Computed properties of In4AlP2N3 (Imm2)

In4AlP2N3 was built from In4AlP5 (Imm2; itself made from InP by substitution) by replacing 60% of the P by N in an ordered pattern.

How was it computed?
We optimised the atoms and lattice with plane-wave r2SCAN in our DFT code, keeping the symmetry. For comparison we relaxed it with PBEsol (our DFT code).

Computing times, on virtual CPUs of a shared AMD EPYC server
Method | k-points | One run
r2SCAN (our DFT code) | 6×6×6 | 76 s on 1 CPU
r2SCAN (VASP) | 6×6×6 | not given
PBEsol (our DFT code) | 6×6×6 | 42 s on 1 CPU
MS-PBEl (VASP) | 6×6×6 | not given
SCAN (GPAW) | 6×6×6 | not given
HISS (our DFT code) | 5×5×5 | 1.8 min on 2 CPUs
HSE06 (our DFT code) | 5×5×5 | 1.7 min on 2 CPUs
One run is the wall time to compute the 10-atom cell from scratch, at fixed geometry with those k-points, plus any analysis of its bands, orbitals and charges, which differs between methods. Semilocal runs correct the energies, forces and stresses of HISS (our DFT code) and HSE06 (our DFT code) for a coarse k-mesh, and a single run's time leaves them out.

The formation energy's elemental references include orthorhombic P. The hardness isn't simulated, but is estimated as 0.151 times the shear modulus, by Teter's empirical rule. In tests on known covalent crystals, that was typically within 20% of the measured hardness, and at times 50% off. It leaves out the hardening of real samples by alloying, dopants and other defects.

Where are the atoms?
data_In4AlP2N3
_symmetry_space_group_name_H-M 'Imm2'
_symmetry_Int_Tables_number 44
_cell_length_a 3.659
_cell_length_b 18.763
_cell_length_c 5.238
_cell_angle_alpha 90
_cell_angle_beta 90
_cell_angle_gamma 90
loop_
_atom_site_label
_atom_site_fract_x
_atom_site_fract_y
_atom_site_fract_z
Al1 0 0 0.9628
N1 0 0.2984 0.2395
P1 0 0.0991 0.2332
N2 0 0.5 0.2986
In1 0 0.2117 0.9674
In2 0 0.4029 0.0541

What does the calculation predict?
Formation energy (eV/atom): r2SCAN gives −0.229, PBEsol gives −0.116
Volume per atom (Å³): r2SCAN gives 17.98, PBEsol gives 17.82
Bulk modulus (GPa): PBEsol gives 106
Vickers hardness estimate (GPa): PBEsol gives 6.7

It has no band gap in r2SCAN.

What is known of its stability?
At 0 K, PBEsol finds no imaginary vibration at the zone centre. Its r2SCAN energy of mixing from In4AlP5 and In4AlN5 in the Imm2 structure is +160 meV/atom.